Relaxed structures: SrLaN4

In SrLaN4, every Sr atom was replaced by Ca or Ba. Each began in the structure of SrLaN4, and the atoms and the lattice relaxed within its symmetry.

SrLaN4 (C2), relaxed in PBEsol:
{"group": "C2", "cell": {"a": 6.612, "b": 4.086, "c": 6.636, "beta": 103.92}, "sites": [["La", "2b", 0, 0.3939, 0.5], ["N", "4c", 0.1966, 0.8244, 0.6939], ["N", "4c", 0.2004, 0.5563, 0.206], ["Sr", "2a", 0, 0.991, 0]]}

SrLaN4 (C2), relaxed in r2SCAN+SOC:
{"group": "C2", "cell": {"a": 6.684, "b": 4.123, "c": 6.712, "beta": 103.77}, "sites": [["La", "2b", 0, 0.3973, 0.5], ["N", "4c", 0.1974, 0.8257, 0.6941], ["N", "4c", 0.2007, 0.5542, 0.2058], ["Sr", "2a", 0, 0.9892, 0]]}

CaLaN4 (C2), relaxed in PBEsol:
{"group": "C2", "cell": {"a": 6.455, "b": 4.02, "c": 6.436, "beta": 103.56}, "sites": [["Ca", "2a", 0, 0.9763, 0], ["La", "2b", 0, 0.3943, 0.5], ["N", "4c", 0.1971, 0.8258, 0.7045], ["N", "4c", 0.1998, 0.5621, 0.1913]]}

CaLaN4 (C2), relaxed in r2SCAN+SOC:
{"group": "C2", "cell": {"a": 6.518, "b": 4.057, "c": 6.503, "beta": 103.38}, "sites": [["Ca", "2a", 0, 0.9738, 0], ["La", "2b", 0, 0.3975, 0.5], ["N", "4c", 0.1974, 0.8273, 0.7046], ["N", "4c", 0.2007, 0.5602, 0.191]]}

BaLaN4 (C2), relaxed in PBEsol:
{"group": "C2", "cell": {"a": 6.807, "b": 4.162, "c": 6.865, "beta": 103.8}, "sites": [["Ba", "2a", 0, 0.9925, 0], ["La", "2b", 0, 0.3949, 0.5], ["N", "4c", 0.1945, 0.8257, 0.681], ["N", "4c", 0.2054, 0.5537, 0.2252]]}

BaLaN4 (C2), relaxed in r2SCAN+SOC:
{"group": "C2", "cell": {"a": 6.882, "b": 4.21, "c": 6.959, "beta": 103.74}, "sites": [["Ba", "2a", 0, 0.9902, 0], ["La", "2b", 0, 0.3989, 0.5], ["N", "4c", 0.1954, 0.8271, 0.6809], ["N", "4c", 0.2056, 0.5515, 0.2254]]}

CaLaN4 (C2), held on the lattice of SrLaN4, relaxed in r2SCAN:
{"group": "C2", "cell": {"a": 6.684, "b": 4.124, "c": 6.711, "beta": 103.76}, "sites": [["Ca", "2a", 0, 0.9559, 0], ["La", "2b", 0, 0.4084, 0.5], ["N", "4c", 0.1971, 0.8328, 0.7005], ["N", "4c", 0.2026, 0.5582, 0.1943]]}

CaLaN4 (C2), held on the lattice of SrLaN4, relaxed in PBEsol:
{"group": "C2", "cell": {"a": 6.612, "b": 4.086, "c": 6.636, "beta": 103.92}, "sites": [["Ca", "2a", 0, 0.9586, 0], ["La", "2b", 0, 0.4047, 0.5], ["N", "4c", 0.1966, 0.8313, 0.7002], ["N", "4c", 0.202, 0.5602, 0.1948]]}

CaLaN4 (C2), held on the lattice of SrLaN4, relaxed in r2SCAN+SOC:
{"group": "C2", "cell": {"a": 6.684, "b": 4.124, "c": 6.711, "beta": 103.78}, "sites": [["Ca", "2a", 0, 0.9559, 0], ["La", "2b", 0, 0.4083, 0.5], ["N", "4c", 0.1969, 0.8329, 0.7004], ["N", "4c", 0.2027, 0.5581, 0.1943]]}
